Relaxed structures: Sc5P4S

Hydrostatic pressure was applied to Sc5P4S. The atoms and the lattice relaxed at each pressure.

Sc5P4S (I4/mmm), relaxed in r2SCAN+rVV10:
{"group": "I4/mmm", "cell": {"a": 3.736, "c": 26.407}, "sites": [["P", "4e", 0, 0, 0.0986], ["P", "4e", 0, 0, 0.3002], ["S", "2b", 0, 0, 0.5], ["Sc", "2a", 0, 0, 0], ["Sc", "4e", 0, 0, 0.2002], ["Sc", "4e", 0, 0, 0.3986]]}

Sc5P4S (I4/mmm), relaxed in HISS:
{"group": "I4/mmm", "cell": {"a": 3.733, "c": 26.395}, "sites": [["P", "4e", 0, 0, 0.0983], ["P", "4e", 0, 0, 0.3002], ["S", "2b", 0, 0, 0.5], ["Sc", "2a", 0, 0, 0], ["Sc", "4e", 0, 0, 0.2003], ["Sc", "4e", 0, 0, 0.3983]]}

Sc5P4S (I4/mmm), at 3 GPa, relaxed in r2SCAN:
{"group": "I4/mmm", "cell": {"a": 3.712, "c": 26.234}, "sites": [["P", "4e", 0, 0, 0.0986], ["P", "4e", 0, 0, 0.3002], ["S", "2b", 0, 0, 0.5], ["Sc", "2a", 0, 0, 0], ["Sc", "4e", 0, 0, 0.2002], ["Sc", "4e", 0, 0, 0.3987]]}

Sc5P4S (I4/mmm), at 3 GPa, relaxed in PBEsol:
{"group": "I4/mmm", "cell": {"a": 3.666, "c": 25.905}, "sites": [["P", "4e", 0, 0, 0.0989], ["P", "4e", 0, 0, 0.3002], ["S", "2b", 0, 0, 0.5], ["Sc", "2a", 0, 0, 0], ["Sc", "4e", 0, 0, 0.2002], ["Sc", "4e", 0, 0, 0.3993]]}

Sc5P4S (I4/mmm), at 3 GPa, relaxed in r2SCAN+rVV10:
{"group": "I4/mmm", "cell": {"a": 3.703, "c": 26.168}, "sites": [["P", "4e", 0, 0, 0.0986], ["P", "4e", 0, 0, 0.3002], ["S", "2b", 0, 0, 0.5], ["Sc", "2a", 0, 0, 0], ["Sc", "4e", 0, 0, 0.2002], ["Sc", "4e", 0, 0, 0.3988]]}

Sc5P4S (I4/mmm), at 3 GPa, relaxed in HISS:
{"group": "I4/mmm", "cell": {"a": 3.701, "c": 26.161}, "sites": [["P", "4e", 0, 0, 0.0984], ["P", "4e", 0, 0, 0.3002], ["S", "2b", 0, 0, 0.5], ["Sc", "2a", 0, 0, 0], ["Sc", "4e", 0, 0, 0.2002], ["Sc", "4e", 0, 0, 0.3985]]}

Sc5P4S (I4/mmm), at 3 GPa, relaxed in HSE06:
{"group": "I4/mmm", "cell": {"a": 3.702, "c": 26.162}, "sites": [["P", "4e", 0, 0, 0.0985], ["P", "4e", 0, 0, 0.3002], ["S", "2b", 0, 0, 0.5], ["Sc", "2a", 0, 0, 0], ["Sc", "4e", 0, 0, 0.2002], ["Sc", "4e", 0, 0, 0.3987]]}

Sc5P4S (I4/mmm), at 6 GPa, relaxed in r2SCAN:
{"group": "I4/mmm", "cell": {"a": 3.681, "c": 26.015}, "sites": [["P", "4e", 0, 0, 0.0987], ["P", "4e", 0, 0, 0.3002], ["S", "2b", 0, 0, 0.5], ["Sc", "2a", 0, 0, 0], ["Sc", "4e", 0, 0, 0.2002], ["Sc", "4e", 0, 0, 0.3989]]}

Sc5P4S (I4/mmm), at 6 GPa, relaxed in PBEsol:
{"group": "I4/mmm", "cell": {"a": 3.636, "c": 25.694}, "sites": [["P", "4e", 0, 0, 0.099], ["P", "4e", 0, 0, 0.3003], ["S", "2b", 0, 0, 0.5], ["Sc", "2a", 0, 0, 0], ["Sc", "4e", 0, 0, 0.2001], ["Sc", "4e", 0, 0, 0.3995]]}

Sc5P4S (I4/mmm), at 6 GPa, relaxed in r2SCAN+rVV10:
{"group": "I4/mmm", "cell": {"a": 3.672, "c": 25.953}, "sites": [["P", "4e", 0, 0, 0.0987], ["P", "4e", 0, 0, 0.3002], ["S", "2b", 0, 0, 0.5], ["Sc", "2a", 0, 0, 0], ["Sc", "4e", 0, 0, 0.2001], ["Sc", "4e", 0, 0, 0.399]]}

Sc5P4S (I4/mmm), at 6 GPa, relaxed in HISS:
{"group": "I4/mmm", "cell": {"a": 3.671, "c": 25.951}, "sites": [["P", "4e", 0, 0, 0.0984], ["P", "4e", 0, 0, 0.3002], ["S", "2b", 0, 0, 0.5], ["Sc", "2a", 0, 0, 0], ["Sc", "4e", 0, 0, 0.2002], ["Sc", "4e", 0, 0, 0.3987]]}

Sc5P4S (I4/mmm), at 6 GPa, relaxed in HSE06:
{"group": "I4/mmm", "cell": {"a": 3.672, "c": 25.947}, "sites": [["P", "4e", 0, 0, 0.0986], ["P", "4e", 0, 0, 0.3002], ["S", "2b", 0, 0, 0.5], ["Sc", "2a", 0, 0, 0], ["Sc", "4e", 0, 0, 0.2002], ["Sc", "4e", 0, 0, 0.3989]]}

Sc5P4S (I4/mmm), at 9 GPa, relaxed in r2SCAN:
{"group": "I4/mmm", "cell": {"a": 3.653, "c": 25.816}, "sites": [["P", "4e", 0, 0, 0.0988], ["P", "4e", 0, 0, 0.3002], ["S", "2b", 0, 0, 0.5], ["Sc", "2a", 0, 0, 0], ["Sc", "4e", 0, 0, 0.2001], ["Sc", "4e", 0, 0, 0.3991]]}

Sc5P4S (I4/mmm), at 9 GPa, relaxed in PBEsol:
{"group": "I4/mmm", "cell": {"a": 3.609, "c": 25.502}, "sites": [["P", "4e", 0, 0, 0.099], ["P", "4e", 0, 0, 0.3003], ["S", "2b", 0, 0, 0.5], ["Sc", "2a", 0, 0, 0], ["Sc", "4e", 0, 0, 0.2001], ["Sc", "4e", 0, 0, 0.3996]]}

Sc5P4S (I4/mmm), at 9 GPa, relaxed in r2SCAN+rVV10:
{"group": "I4/mmm", "cell": {"a": 3.645, "c": 25.759}, "sites": [["P", "4e", 0, 0, 0.0988], ["P", "4e", 0, 0, 0.3002], ["S", "2b", 0, 0, 0.5], ["Sc", "2a", 0, 0, 0], ["Sc", "4e", 0, 0, 0.2001], ["Sc", "4e", 0, 0, 0.3992]]}

Sc5P4S (I4/mmm), at 9 GPa, relaxed in HISS:
{"group": "I4/mmm", "cell": {"a": 3.645, "c": 25.759}, "sites": [["P", "4e", 0, 0, 0.0985], ["P", "4e", 0, 0, 0.3002], ["S", "2b", 0, 0, 0.5], ["Sc", "2a", 0, 0, 0], ["Sc", "4e", 0, 0, 0.2002], ["Sc", "4e", 0, 0, 0.3989]]}

Sc5P4S (I4/mmm), at 9 GPa, relaxed in HSE06:
{"group": "I4/mmm", "cell": {"a": 3.644, "c": 25.751}, "sites": [["P", "4e", 0, 0, 0.0986], ["P", "4e", 0, 0, 0.3002], ["S", "2b", 0, 0, 0.5], ["Sc", "2a", 0, 0, 0], ["Sc", "4e", 0, 0, 0.2002], ["Sc", "4e", 0, 0, 0.399]]}
